Computed properties of GaSb2Se (C2/m)

GaSb2Se was modelled from InSb2Se (P-1) by replacing In by Ga.

The geometry is from PBEsol (GPAW, 550 eV cutoff) under symmetry constraints. Single-point runs followed with the hybrid HSE06 (VASP) and MGGAC (VASP). Values from r2SCAN (VASP) follow a separate relaxation.

Computing times, on virtual CPUs of a shared AMD EPYC server
Method | k-points | One run
PBEsol (GPAW) | 6×4×3 | 8.6 min on 2 CPUs
MGGAC (VASP) | 6×4×3 | not given
r2SCAN (VASP) | 6×4×3 | not given
HSE06 (VASP) | 4×2×2 | not given
HSE12s (VASP) | 4×2×2 | not given
One run is the wall time to compute the 8-atom cell from scratch, at fixed geometry with those k-points, plus any analysis of its bands, orbitals and charges, which differs between methods.

Spin-orbit coupling is left out of the properties listed below, though the crystal holds Sb. MGGAC is a meta-GGA whose exchange comes from a model hole and depends on the kinetic energy density alone.

data_GaSb2Se
_symmetry_space_group_name_H-M 'C2/m'
_symmetry_Int_Tables_number 12
_cell_length_a 16.645
_cell_length_b 3.998
_cell_length_c 7.232
_cell_angle_alpha 90
_cell_angle_beta 92.81
_cell_angle_gamma 90
loop_
_atom_site_label
_atom_site_fract_x
_atom_site_fract_y
_atom_site_fract_z
Se1 0.785 0 0.2092
Ga1 0.1966 0 0.1322
Sb1 0.0706 0 0.3411
Sb2 0.4688 0 0.1796

Ga has 1 Sb at 2.64 and 3 Se at 2.50 to 2.53 Å.

Property | Method and value
Band gap (eV) | PBEsol gives 0.13, HSE06 gives 0.67, MGGAC gives 0.76, r2SCAN gives 0.64
Formation energy (eV/atom) | PBEsol gives −0.166, r2SCAN gives −0.256
Volume per atom (Å³) | PBEsol gives 30.05, r2SCAN gives 32.75
Harmonic-mean electron mass (m_e) | r2SCAN gives 0.446
Harmonic-mean hole mass (m_e) | r2SCAN gives 0.44

The machine-learned potential PET-OMAD-S has no result, as it relaxes the parent to another structure.